Mg5Se4Te (I4/mmm)

This crystal was derived from Pb5Se4Te (I4/mmm) by replacing Pb by Sn, then replacing Sn by Mg.

r2SCAN: meta-GGA DFT (VASP), gave the structure
HSE06: hybrid DFT (VASP), at the r2SCAN geometry
PBEsol: plane-wave DFT (VASP), relaxed for itself
MACE-MPA-0: machine-learned potential, relaxed for itself

Computing times, on virtual CPUs of a shared AMD EPYC server
Method | k-points | One run
r2SCAN (VASP) | 7×7×7 | 5.2 min on 2 CPUs
PBEsol (VASP) | 7×7×7 | 2.2 min on 1 CPU
HSE06 (VASP) | 4×4×4 | 6.1 min on 16 CPUs
MACE-MPA-0 | n/a | under 1 s on 1 CPU
One run is the wall time to compute the 10-atom cell from scratch, at fixed geometry with those k-points, plus any analysis of its bands, orbitals and charges, which differs between methods.

Spin-orbit coupling is left out of the properties listed below, though the crystal holds Te. Optical values are for the mean permittivity over polarisations, from direct transitions, broadened by 0.1 eV or more, and lack excitons, local fields and phonons. They have a k-mesh of their own (10×10×10), which can leave them a few per cent off. For HSE06 they come from the transitions of r2SCAN, all moved by the difference between the direct gaps, which can jump by a few tenths of an eV where that gap changes its k-point or its bands. The onset of absorption is not the band gap. In tests on known crystals, it was typically 23% too low in PBEsol and 8% too low in r2SCAN, but 9% too high with the hybrid HSE06. In tests on transparent crystals, the index at 589 nm was typically 11% too high in PBEsol and 6% too high in r2SCAN, and 3 or 4% off with the hybrid HSE06. In tests on known crystals, the index and extinction at 193 nm were typically 0.1 off, and at times 0.6. A method whose gap is too narrow can find absorption in a crystal that is really transparent at that wavelength.

The crystal is tetragonal (I4/mmm). Its primitive cell in POSCAR format:
Mg5Se4Te
1.0
0 -3.9498 0
-3.9498 0 0
1.9749 -1.9749 -13.8808
Se Te Mg
4 1 5
Direct
0.1031 0.8969 0.7938
0.8969 0.1031 0.2062
0.298 0.702 0.404
0.702 0.298 0.596
0.5 0.5 0
0 0 0
0.2004 0.7996 0.5992
0.7996 0.2004 0.4008
0.3938 0.6062 0.2123
0.6062 0.3938 0.7877

Property | r2SCAN | HSE06 | PBEsol | MACE-MPA-0
Band gap (eV) | 1.94 | 2.12 | 1.34 | n/a
Formation energy (eV/atom) | −1.335 | n/a | −1.149 | −1.138
Volume per atom (Å³) | 21.66 | n/a | 21.41 | 22.05
Onset of strong absorption (10 per μm), in eV | 3.81 | 3.99 | 3.21 | n/a
Reflectance at 589 nm (%) | 20.8 | 20.1 | 25.8 | n/a
Refractive index at 589 nm | 2.68 | 2.63 | 3.06 | n/a
Extinction coefficient at 193 nm | 2.07 | 2.20 | 2.45 | n/a

In r2SCAN the gap is indirect; the valence edge is mainly Se p and Te p; the conduction edge is mainly Mg s.

At 0 K, PBEsol finds no imaginary vibration at the zone centre.